Relaxed structures: PbMg3SeTe3

In PbMg3SeTe3, every Pb atom was replaced by Zn or Sn. Each began in the structure of PbMg3SeTe3, and the atoms and the lattice relaxed within its symmetry.

PbMg3SeTe3 (Pmm2), relaxed in r2SCAN (our DFT code):
{"group": "Pmm2", "cell": {"a": 4.655, "b": 9.094, "c": 6.622}, "sites": [["Mg", "1b", 0, 0.5, 0.0085], ["Mg", "2h", 0.5, 0.2494, 0.5086], ["Pb", "1a", 0, 0, 0.9676], ["Se", "1c", 0.5, 0, 0.6948], ["Te", "1d", 0.5, 0.5, 0.766], ["Te", "2g", 0, 0.2621, 0.273]]}

PbMg3SeTe3 (Pmm2), relaxed in AM05 (VASP):
{"group": "Pmm2", "cell": {"a": 4.661, "b": 9.102, "c": 6.595}, "sites": [["Mg", "1b", 0, 0.5, 0.0078], ["Mg", "2h", 0.5, 0.249, 0.5085], ["Pb", "1a", 0, 0, 0.968], ["Se", "1c", 0.5, 0, 0.6984], ["Te", "1d", 0.5, 0.5, 0.7648], ["Te", "2g", 0, 0.2613, 0.272]]}

PbMg3SeTe3 (Pmm2), relaxed in optB88-vdW (SIESTA):
{"group": "Pmm2", "cell": {"a": 4.687, "b": 9.174, "c": 6.679}, "sites": [["Mg", "1b", 0, 0.5, 0.0089], ["Mg", "2h", 0.5, 0.2507, 0.5085], ["Pb", "1a", 0, 0, 0.9685], ["Se", "1c", 0.5, 0, 0.6937], ["Te", "1d", 0.5, 0.5, 0.7665], ["Te", "2g", 0, 0.2623, 0.2727]]}

ZnMg3SeTe3 (Pmm2), relaxed in PBEsol (our DFT code):
{"group": "Pmm2", "cell": {"a": 4.37, "b": 8.917, "c": 6.185}, "sites": [["Mg", "1b", 0, 0.5, 0.0063], ["Mg", "2h", 0.5, 0.2274, 0.5139], ["Se", "1c", 0.5, 0, 0.7722], ["Te", "1d", 0.5, 0.5, 0.7342], ["Te", "2g", 0, 0.2338, 0.2391], ["Zn", "1a", 0, 0, 0.9814]]}

ZnMg3SeTe3 (Pmm2), relaxed in AM05 (VASP):
{"group": "Pmm2", "cell": {"a": 4.393, "b": 8.945, "c": 6.215}, "sites": [["Mg", "1b", 0, 0.5, 0.0055], ["Mg", "2h", 0.5, 0.2276, 0.5135], ["Se", "1c", 0.5, 0, 0.7714], ["Te", "1d", 0.5, 0.5, 0.7349], ["Te", "2g", 0, 0.2341, 0.2394], ["Zn", "1a", 0, 0, 0.9824]]}

ZnMg3SeTe3 (Pmm2), relaxed in r2SCAN+rVV10 (our DFT code):
{"group": "Pmm2", "cell": {"a": 4.382, "b": 8.914, "c": 6.184}, "sites": [["Mg", "1b", 0, 0.5, 0.0063], ["Mg", "2h", 0.5, 0.2281, 0.5137], ["Se", "1c", 0.5, 0, 0.7698], ["Te", "1d", 0.5, 0.5, 0.7356], ["Te", "2g", 0, 0.2344, 0.24], ["Zn", "1a", 0, 0, 0.9809]]}

SnMg3SeTe3 (Pmm2), unstable to distortion according to a learned potential, relaxed in PBEsol (our DFT code):
{"group": "Pmm2", "cell": {"a": 4.663, "b": 8.977, "c": 6.52}, "sites": [["Mg", "1b", 0, 0.5, 0.0065], ["Mg", "2h", 0.5, 0.2476, 0.5078], ["Se", "1c", 0.5, 0, 0.7077], ["Sn", "1a", 0, 0, 0.9638], ["Te", "1d", 0.5, 0.5, 0.7648], ["Te", "2g", 0, 0.2571, 0.2707]]}

SnMg3SeTe3 (Pmm2), unstable to distortion according to a learned potential, relaxed in AM05 (VASP):
{"group": "Pmm2", "cell": {"a": 4.674, "b": 9.036, "c": 6.552}, "sites": [["Mg", "1b", 0, 0.5, 0.0069], ["Mg", "2h", 0.5, 0.2472, 0.5082], ["Se", "1c", 0.5, 0, 0.7077], ["Sn", "1a", 0, 0, 0.9648], ["Te", "1d", 0.5, 0.5, 0.764], ["Te", "2g", 0, 0.2574, 0.2701]]}

SnMg3SeTe3 (Pmm2), unstable to distortion according to a learned potential, relaxed in r2SCAN+rVV10 (our DFT code):
{"group": "Pmm2", "cell": {"a": 4.653, "b": 8.97, "c": 6.555}, "sites": [["Mg", "1b", 0, 0.5, 0.0073], ["Mg", "2h", 0.5, 0.2479, 0.508], ["Se", "1c", 0.5, 0, 0.7041], ["Sn", "1a", 0, 0, 0.9636], ["Te", "1d", 0.5, 0.5, 0.7659], ["Te", "2g", 0, 0.2579, 0.2715]]}

SnMg3SeTe3 (Pmm2), unstable to distortion according to a learned potential, relaxed in optB88-vdW (SIESTA):
{"group": "Pmm2", "cell": {"a": 4.693, "b": 9.128, "c": 6.65}, "sites": [["Mg", "1b", 0, 0.5, 0.0084], ["Mg", "2h", 0.5, 0.2491, 0.5083], ["Se", "1c", 0.5, 0, 0.7009], ["Sn", "1a", 0, 0, 0.9661], ["Te", "1d", 0.5, 0.5, 0.7657], ["Te", "2g", 0, 0.2592, 0.2711]]}
